Relaxed structures from a DFT study of Na on Al's site in Al2O3 (R-3c)

They can include metastable forms and reference structures, such as a clean host or a free molecule. Learned potentials proposed many of the starting structures, and made any amorphous part.

A periodic cell (Al31NaO48), relaxed in DD-RSH-CAM:
80
Lattice="-4.7595 -8.2436 0 -9.5189 0 0 -4.7595 -2.7479 -8.6638" pbc="T T T"
Al -14.26 -8.203 -8.415
Al -9.501 -8.223 -8.428
Al -11.751 -4.063 -8.389
Al -7.175 -4.086 -8.438
O -8.409 -9.42 -7.689
O -11.048 -2.548 -7.662
O -13.416 -9.522 -7.561
O -11.151 -8.346 -7.567
O -15.848 -8.236 -7.594
O -8.746 -6.722 -7.601
O -13.538 -6.622 -7.574
O -10.936 -5.515 -7.578
O -6.118 -5.387 -7.568
O -8.808 -4.242 -7.595
O -6.729 -2.589 -7.649
Na -4.897 -2.617 -6.975
O -12.996 -4.015 -6.937
Al -9.471 -2.721 -6.753
Al -11.887 -6.88 -6.719
Al -7.106 -6.828 -6.735
Al -16.604 -9.551 -6.43
Al -9.512 -5.516 -6.27
Al -11.885 -9.642 -6.25
Al -14.274 -5.46 -6.118
O -12.663 -3.135 -5.829
O -15.044 -9.748 -5.421
O -12.643 -8.164 -5.403
O -7.848 -8.173 -5.43
O -15.205 -6.873 -5.388
O -10.433 -6.897 -5.415
O -7.87 -5.64 -5.419
O -10.219 -4.051 -5.411
O -8.095 -2.759 -5.393
O -10.32 -9.717 -5.29
O -12.617 -5.72 -5.324
O -5.551 -4.089 -5.256
Al -14.293 -8.273 -4.569
Al -9.512 -8.28 -4.599
Al -11.84 -4.247 -4.561
Al -7.198 -4.165 -4.542
Al -11.914 -6.934 -4.075
Al -7.146 -6.9 -4.085
Al -9.536 -2.758 -4.113
Al -4.943 -2.78 -4.102
O -8.805 -7.011 -3.27
O -11.173 -5.407 -3.256
O -3.848 -4.101 -3.302
O -11.205 -2.869 -3.299
O -4.042 -1.328 -3.319
O -11.002 -8.251 -3.192
O -6.228 -8.266 -3.245
O -13.573 -7.013 -3.225
O -6.46 -5.417 -3.193
O -8.628 -4.135 -3.233
O -6.497 -2.875 -3.166
O -8.822 -1.278 -3.228
Al -9.531 -5.524 -2.42
Al -4.776 -5.496 -2.417
Al -7.188 -1.368 -2.366
Al -2.429 -1.376 -2.443
Al -11.934 -4.109 -1.977
Al -14.301 -8.235 -1.91
Al -9.551 -8.245 -1.95
Al -7.154 -4.119 -1.89
O -7.909 -8.365 -1.163
O -12.828 -5.461 -1.174
O -5.497 -6.758 -1.062
O -10.249 -6.733 -1.125
O -8.087 -5.469 -1.058
O -10.281 -4.245 -1.125
O -5.487 -4.229 -1.081
O -3.092 -2.628 -1.099
O -5.679 -1.389 -1.082
O -12.641 -8.368 -1.036
O -7.91 -2.593 -0.987
O -10.423 -1.361 -1.036
Al -11.897 -6.809 -0.321
Al -9.601 -2.831 -0.325
Al -7.184 -6.872 -0.236
Al -4.736 -2.76 -0.238

A periodic cell (Al31NaO48, charge -2), relaxed in DD-RSH-CAM:
80
Lattice="-4.7595 -8.2436 0 -9.5189 0 0 -4.7595 -2.7479 -8.6638" pbc="T T T"
Al -14.277 -8.245 -8.421
Al -9.501 -8.237 -8.417
Al -11.898 -4.141 -8.417
Al -7.152 -4.112 -8.416
O -13.415 -9.589 -7.579
O -8.452 -9.43 -7.642
O -11.158 -8.355 -7.579
O -15.872 -8.316 -7.578
O -13.542 -6.827 -7.579
O -8.774 -6.731 -7.584
O -10.956 -5.521 -7.584
O -6.218 -5.488 -7.581
O -13.456 -4.451 -7.64
O -8.818 -4.236 -7.583
O -11.173 -2.644 -7.58
O -6.642 -2.606 -7.641
Na -4.757 -2.749 -6.886
Al -11.911 -6.886 -6.74
Al -7.114 -6.875 -6.739
Al -9.523 -2.727 -6.74
Al -11.854 -9.658 -6.264
Al -16.712 -9.638 -6.265
Al -9.517 -5.498 -6.264
Al -14.264 -5.441 -6.265
O -15.009 -9.733 -5.409
O -12.622 -8.139 -5.41
O -7.864 -8.116 -5.404
O -15.197 -6.868 -5.408
O -10.439 -6.866 -5.41
O -12.609 -5.621 -5.402
O -7.87 -5.613 -5.411
O -10.24 -4.016 -5.412
O -8.077 -2.758 -5.402
O -10.315 -9.67 -5.303
O -5.504 -4.105 -5.303
O -12.731 -2.72 -5.302
Al -14.275 -8.246 -4.588
Al -9.527 -8.249 -4.565
Al -11.892 -4.112 -4.565
Al -7.128 -4.132 -4.565
Al -4.758 -2.749 -4.21
Al -11.899 -6.869 -4.097
Al -7.138 -6.874 -4.097
Al -9.515 -2.748 -4.098
O -8.799 -6.975 -3.257
O -11.157 -5.378 -3.258
O -8.594 -4.135 -3.258
O -10.992 -8.216 -3.207
O -6.211 -8.246 -3.25
O -13.55 -6.983 -3.249
O -6.424 -5.414 -3.206
O -3.818 -4.117 -3.244
O -11.134 -2.858 -3.204
O -6.412 -2.876 -3.243
O -8.789 -1.259 -3.249
O -4.041 -1.251 -3.244
Al -9.517 -5.496 -2.402
Al -4.742 -5.486 -2.409
Al -7.134 -1.393 -2.409
Al -2.394 -1.367 -2.409
Al -14.276 -8.246 -1.916
Al -9.536 -8.25 -1.939
Al -11.891 -4.105 -1.939
Al -7.124 -4.139 -1.939
O -12.63 -8.365 -1.073
O -7.895 -8.358 -1.135
O -10.252 -6.754 -1.092
O -5.478 -6.762 -1.073
O -12.804 -5.473 -1.135
O -8.063 -5.507 -1.091
O -10.235 -4.234 -1.091
O -5.476 -4.239 -1.079
O -7.851 -2.664 -1.137
O -3.108 -2.629 -1.08
O -10.443 -1.369 -1.072
O -5.687 -1.383 -1.078
Al -7.165 -6.892 -0.23
Al -11.899 -6.836 -0.23
Al -9.483 -2.764 -0.229
Al -4.756 -2.75 -0.233

A periodic cell (Al31NaO48, charge -1, net moment 1 μB), relaxed in DD-RSH-CAM:
80
Lattice="-4.7595 -8.2436 0 -9.5189 0 0 -4.7595 -2.7479 -8.6638" pbc="T T T"
Al -11.777 -4.128 -8.497
Al -14.278 -8.242 -8.439
Al -9.504 -8.245 -8.414
Al -7.163 -4.102 -8.41
O -13.413 -9.563 -7.574
O -8.446 -9.438 -7.635
O -15.859 -8.301 -7.581
O -11.16 -8.343 -7.573
O -13.521 -6.702 -7.567
O -8.778 -6.73 -7.587
O -10.953 -5.507 -7.593
O -6.199 -5.481 -7.573
O -13.395 -4.528 -7.636
O -8.816 -4.232 -7.586
O -11.164 -2.646 -7.589
O -6.642 -2.601 -7.637
Na -4.756 -2.771 -6.896
Al -11.874 -6.875 -6.714
Al -7.135 -6.882 -6.742
Al -9.517 -2.718 -6.734
Al -11.849 -9.651 -6.26
Al -16.714 -9.64 -6.253
Al -9.509 -5.483 -6.26
Al -14.324 -5.508 -6.162
O -15.013 -9.737 -5.41
O -12.63 -8.124 -5.415
O -7.868 -8.119 -5.404
O -15.209 -6.893 -5.393
O -10.441 -6.856 -5.412
O -12.629 -5.615 -5.396
O -7.864 -5.615 -5.413
O -10.242 -4.015 -5.407
O -8.078 -2.751 -5.404
O -10.315 -9.674 -5.303
O -5.509 -4.111 -5.305
O -12.736 -2.735 -5.317
Al -14.277 -8.265 -4.576
Al -9.53 -8.251 -4.572
Al -11.894 -4.112 -4.563
Al -7.139 -4.129 -4.561
Al -4.756 -2.748 -4.212
Al -11.905 -6.867 -4.085
Al -7.144 -6.884 -4.086
Al -9.519 -2.755 -4.101
O -8.802 -6.976 -3.257
O -11.162 -5.377 -3.258
O -8.599 -4.136 -3.253
O -8.792 -1.26 -3.251
O -6.211 -8.253 -3.239
O -10.997 -8.218 -3.206
O -13.551 -6.988 -3.239
O -6.428 -5.417 -3.205
O -3.824 -4.116 -3.241
O -11.136 -2.857 -3.202
O -6.413 -2.884 -3.249
O -4.042 -1.25 -3.249
Al -9.521 -5.502 -2.416
Al -4.748 -5.486 -2.403
Al -7.137 -1.401 -2.447
Al -2.403 -1.367 -2.414
Al -11.906 -4.112 -1.951
Al -14.275 -8.233 -1.918
Al -9.527 -8.243 -1.949
Al -7.122 -4.138 -1.94
O -7.892 -8.358 -1.131
O -10.253 -6.755 -1.092
O -5.479 -6.761 -1.067
O -12.807 -5.473 -1.131
O -8.07 -5.491 -1.074
O -10.243 -4.243 -1.096
O -5.476 -4.24 -1.079
O -7.857 -2.654 -1.132
O -3.091 -2.628 -1.075
O -10.423 -1.358 -1.052
O -5.664 -1.395 -1.1
O -12.629 -8.382 -1.044
Al -9.541 -2.779 -0.315
Al -7.164 -6.886 -0.227
Al -11.899 -6.826 -0.227
Al -4.73 -2.77 -0.24
